Crystal record: Ni6InGaN (P4/nmm)

Ni6InGaN was derived from Ni6In2N (Fm-3m) by replacing 50% of the In by Ga in an ordered pattern, then rearranging the Ga and In atoms into a pattern of space group P4/nmm.

We optimised the atoms and lattice with plane-wave r2SCAN in VASP, keeping the symmetry. For comparison we relaxed it with PBEsol (VASP) and the machine-learned potential PET-OMat-S.

Computing times, on virtual CPUs of a shared Intel Xeon server
Method | k-points | One run
r2SCAN (VASP) | 7×7×5 | not given
PBEsol (VASP) | 7×7×5 | not given
LAK (VASP) | 7×7×5 | not given
SCAN+rVV10 (VASP) | 7×7×5 | not given
PET-OMat-S | n/a | under 1 s on 1 CPU
PBEsol+DMFT (w2dynamics) | 6×6×6 | 14 min on 16 CPUs
One run is the wall time to compute the 18-atom cell from scratch, at fixed geometry with those k-points, plus any analysis of its bands, orbitals and charges, which differs between methods. DMFT's k-points and times are for primitive cells, which can have fewer atoms, and one run covers its bands and all the iterations of its loop.

The properties listed below are for a state with no moment on Ni. The density of states is a broadened average over interpolated bands, and can be 20% or more from the value at the Fermi level itself. The k-mesh alone can make changes of about 3% in the density of states, so its trend here is hardly resolved.

Property | Method and value
Formation energy (eV/atom) | r2SCAN gives −0.191, PBEsol gives −0.247, PET-OMat-S gives −0.187
Volume per atom (Å³) | r2SCAN gives 11.30, PBEsol gives 11.16, PET-OMat-S gives 11.55
Bulk modulus (GPa) | PET-OMat-S gives 169
Density of states within 0.4 eV of E_F (states/eV per atom) | r2SCAN gives 0.59, PBEsol gives 0.62

It has no band gap in r2SCAN, and the states at the Fermi level are mainly Ni d. Dynamical mean-field theory (PBEsol+DMFT in w2dynamics; U = 8.9 eV and J = 0.93 eV on Ni d; a static U of 6 eV on N p) describes the paramagnet at 600 K. Such results depend on U and J, and some true Mott insulators stay metals. The paramagnet is a Fermi liquid. It has a mass enhancement of 1.4 and no large unscreened d moment.

At 0 K, PET-OMat-S finds no imaginary vibration in a supercell of 72 atoms.

{"space_group": "P4/nmm (No. 129, origin choice 1)", "abc_angstrom": [5.25, 5.25, 7.378], "angles": [90, 90, 90], "sites": [["N", "2c", 0, 0.5, 0.2504], ["Ni", "8j", 0.2526, 0.2474, 0.2351], ["Ni", "2c", 0.5, 0, 0.0047], ["Ni", "2c", 0.5, 0, 0.4957], ["Ga", "2a", 0, 0, 0], ["In", "2b", 0, 0, 0.5]]}